Crystal record: K3NiSi4 (Pmmn)

The starting structure is that of K3AuGe4 (Pmmn), with Au replaced by Ni, and Ge replaced by Si.

VASP relaxed the atoms and the lattice in PBE, with PBE PAW potentials (Si, K_sv, Ni_pv), a 520 eV cutoff, Gaussian smearing of 0.1 eV and 4×2×5 k-points along the computed cell's own vectors. The spins are collinear and spin–orbit coupling is left out, so no moment has an orbital part. An atom's moment is the part within a sphere round it, so the atoms' moments needn't add up to the cell's. In a test, a search of spin orders like the one below ended with antiparallel spins for three in four known antiferromagnets, and with parallel ones for seven in eight ferromagnets.

Computing times, on virtual CPUs of a shared Intel Xeon server
Method | k-points | Work | Runs | Total CPU time
PBE (VASP) | 4×2×5 | 1 cell of 16 atoms, relaxed | 11 | 3.8 h
A total includes any relaxation, mostly from another method's geometry, and further runs for band edges, spin states, other properties or references, whose cells and meshes can differ.

The PBE formation energy is against the pure elements, each relaxed by the same method, and has no fitted corrections. In a test on known compounds, such values lay typically 0.05 eV per atom from measured enthalpies, and over 0.18 in one case of ten. It doesn't show whether the crystal is stable against other compounds.

The crystal is orthorhombic (Pmmn). Its 16-atom cell in JSON:
{"lattice_angstrom": [[6.6589, 0.0, 0.0], [0.0, 12.1775, 0.0], [0.0, 0.0, 5.5485]], "species": ["Si", "Si", "Si", "Si", "Si", "Si", "Si", "Si", "K", "K", "K", "K", "K", "K", "Ni", "Ni"], "fractional": [[0.1894, 0.5, 0.9546], [0.0, 0.6027, 0.6535], [0.5, 0.1027, 0.3465], [0.5, 0.8973, 0.3465], [0.6894, 0.0, 0.0454], [0.3106, 0.0, 0.0454], [0.0, 0.3973, 0.6535], [0.8106, 0.5, 0.9546], [0.5, 0.5, 0.4413], [0.0, 0.0, 0.5587], [0.0, 0.2344, 0.1581], [0.0, 0.7656, 0.1581], [0.5, 0.2656, 0.8419], [0.5, 0.7344, 0.8419], [0.5, 0.0, 0.6965], [0.0, 0.5, 0.3035]]}

Spin moments in μB, in the same order of atoms:
PBE: −0.01 −0.01 0.01 0.01 0.01 0.01 −0.01 −0.01 0.00 0.00 0.00 0.00 0.00 0.00 0.08 −0.08

Net spin moment of the 16-atom cell: PBE gives 0.00 μB
Formation energy: PBE gives −0.063 eV/atom
Volume: PBE gives 28.12 Å³ per atom

In PBE the state given has no atom with a moment of 0.1 μB or more, and no gap or one of under 0.1 eV. Its spins started with sizes of 1.5 μB on Ni. The crystal was first relaxed from a start with parallel spins, and one other pattern of signs was then tried at that geometry. That lay 2 meV per atom of Ni below the first state, so it was relaxed in its turn and is the one given. The first had no atom with a moment of 0.1 μB or more, with a net moment of 0.00 μB for this cell. So small a difference leaves the true order open. The relaxation kept the symmetry of the atoms and their starting spins. Any distortions of under 0.02 Å were then averaged out.